Relaxed structures: Ca2Mg4AsN3

One point defect at a time was put into Ca2Mg4AsN3: As vacancy; Ca interstitial; Li interstitial. The perfect cell has 50 atoms. Its lattice was held, and the atoms relaxed.

A neutral As vacancy in Ca2Mg4AsN3 (Cm), 50-atom cell, spin-polarized, relaxed in PBE:
49
Lattice="5.6281 3.1685 -6.4606 -5.666 -3.1466 -6.4827 -2.0307 9.7296 -0.0221" pbc="T T T"
Mg -0.365 4.522 -12.243
Mg -1.838 7.319 -12.053
N -2.23 5.286 -11.596
As -0.001 2.225 -11.154
Ca -2.341 3.379 -10.001
Ca -1.683 9.511 -9.919
Ca 2.2 3.177 -9.577
Ca -3.798 6.283 -9.523
Ca -0.041 6.406 -9.376
Mg -0.175 2.239 -8.067
N -2.018 7.544 -8.127
N -0.104 10.832 -8.105
N -3.808 4.324 -8.009
N -3.748 -2.024 -7.871
Mg -1.879 -0.952 -7.933
N -1.93 1.122 -7.885
N 3.816 4.253 -7.911
N -0.017 4.35 -7.869
N 1.515 7.478 -7.801
Mg -0.184 8.724 -7.501
Mg -3.66 2.187 -7.388
Mg -1.897 5.309 -7.404
Mg 1.824 5.37 -7.4
Mg 1.812 11.765 -7.375
Mg -6.115 5.715 -7.336
Mg 3.239 8.526 -7.331
Mg 1.46 1.148 -5.831
Mg -4.113 4.586 -5.783
Mg -2.149 7.918 -5.777
Mg -1.602 0.99 -5.699
Mg 0.121 4.09 -5.698
Mg 3.584 4.309 -5.701
Mg -5.423 7.731 -5.687
Mg 1.444 7.371 -5.576
N -5.832 5.582 -5.185
N 1.838 5.281 -5.101
As -3.795 2.264 -4.8
As -1.86 5.553 -4.805
N -0.018 2.162 -4.684
N -3.799 8.74 -4.712
As 1.637 11.656 -4.742
Ca -0.007 0.156 -3.263
Ca 1.66 3.351 -3.274
Ca -3.868 6.74 -3.237
Ca -1.685 3.175 -3.134
Ca -0.162 6.447 -2.673
N -0.06 4.295 -1.482
N -2.028 7.482 -1.371
Mg 0.093 2.155 -0.892

A neutral Ca interstitial in Ca2Mg4AsN3 (Cm), 50-atom cell, relaxed in PBE:
51
Lattice="5.6281 3.1685 -6.4606 -5.666 -3.1466 -6.4827 -2.0307 9.7296 -0.0221" pbc="T T T"
Mg -1.741 9.234 -12.452
Mg -0.587 4.483 -11.783
As -0.009 2.042 -11.316
N -2.173 5.219 -10.73
Ca -0.593 6.765 -9.923
Ca 1.941 3.072 -9.626
Ca -3.71 6.315 -9.46
Ca -2.049 3.277 -9.411
Ca -1.759 9.695 -9.44
Mg 1.64 5.542 -8.064
N 3.565 4.365 -8.039
Mg -5.827 5.322 -7.952
N -2.005 1.051 -7.853
N -3.978 4.23 -7.914
N -0.076 4.27 -7.86
N -2.025 7.595 -7.885
N -0.162 10.736 -7.89
Mg -3.966 8.658 -7.752
N -5.67 7.436 -7.666
N 1.821 7.651 -7.652
Mg -0.17 2.18 -7.404
Mg 3.537 2.296 -7.41
Mg -1.821 5.397 -7.363
Mg -3.978 2.062 -7.303
Mg -0.095 8.448 -7.285
Ca 2.829 9.643 -6.236
Mg 3.417 4.596 -5.873
Mg -1.814 0.866 -5.703
Mg 1.61 1.119 -5.67
Mg 0.277 4.224 -5.735
Mg -4.238 4.561 -5.748
Mg -2.283 7.718 -5.646
Mg 2.011 7.137 -5.466
Mg -5.281 7.543 -5.542
N -0.109 2.106 -5.255
As -1.987 5.34 -4.777
N -1.815 -0.989 -4.693
As -3.939 2.25 -4.65
N 1.83 5.249 -4.728
N -5.729 5.652 -4.681
As -0.081 8.554 -4.656
As 1.789 11.783 -4.733
Ca -1.406 2.867 -3.558
Ca 2.03 3.449 -3.249
Ca 0.178 6.096 -3.205
Ca -0.231 -0.067 -3.132
Ca -3.902 6.455 -2.992
N 0.181 3.948 -2.03
Mg -1.693 4.374 -1.289
N -2.198 8.122 -1.338
Mg 0.35 2.169 -0.954

A neutral Li interstitial in Ca2Mg4AsN3 (Cm), 50-atom cell, relaxed in PBE:
51
Lattice="5.6281 3.1685 -6.4606 -5.666 -3.1466 -6.4827 -2.0307 9.7296 -0.0221" pbc="T T T"
Mg -0.346 4.443 -12.157
Mg -1.683 7.625 -12.175
N -2.079 5.506 -11.667
As -0.091 2.121 -11.186
N -0.145 8.65 -11.172
Ca 2.214 2.997 -9.876
Ca -0.42 6.504 -9.755
Ca -2.204 3.245 -9.63
Ca -1.84 9.558 -9.578
Ca -3.805 6.573 -9.392
N 3.733 4.298 -8.017
N -3.951 4.4 -7.955
Mg 1.713 5.393 -7.988
N -2.011 7.536 -7.995
N -0.164 10.768 -7.993
N -1.969 1.277 -7.884
Mg -0.051 2.292 -7.908
N -0.122 4.38 -7.881
N -5.811 7.608 -7.895
Mg -5.925 5.483 -7.849
N 1.765 7.566 -7.821
Mg -2.136 -0.802 -7.401
Mg 3.815 2.16 -7.441
Mg -1.931 5.356 -7.371
Mg -0.147 8.446 -7.372
Mg -3.841 2.21 -7.34
Li 1.868 9.595 -5.852
Mg 1.528 1.261 -5.793
Mg 3.383 4.451 -5.782
Mg -2.334 7.741 -5.764
Mg -1.642 1.238 -5.711
Mg 0.184 4.211 -5.693
Mg -4.192 4.575 -5.73
Mg 1.971 7.162 -5.683
Mg -5.601 7.391 -5.662
N -1.951 -0.894 -5.182
As -1.983 5.43 -4.789
As -0.103 8.618 -4.754
As 1.744 11.832 -4.837
N -0.01 2.22 -4.747
As -3.837 2.266 -4.68
N 1.804 5.318 -4.693
Ca -0.115 0.199 -3.288
Ca 1.752 3.3 -3.227
Ca 0.112 6.29 -3.155
Ca -1.627 3.188 -3.133
Ca -3.991 6.355 -3.027
N -0.033 4.293 -1.45
N -2.064 7.559 -1.384
Mg -1.968 5.428 -1.022
Mg 0.07 2.098 -0.882
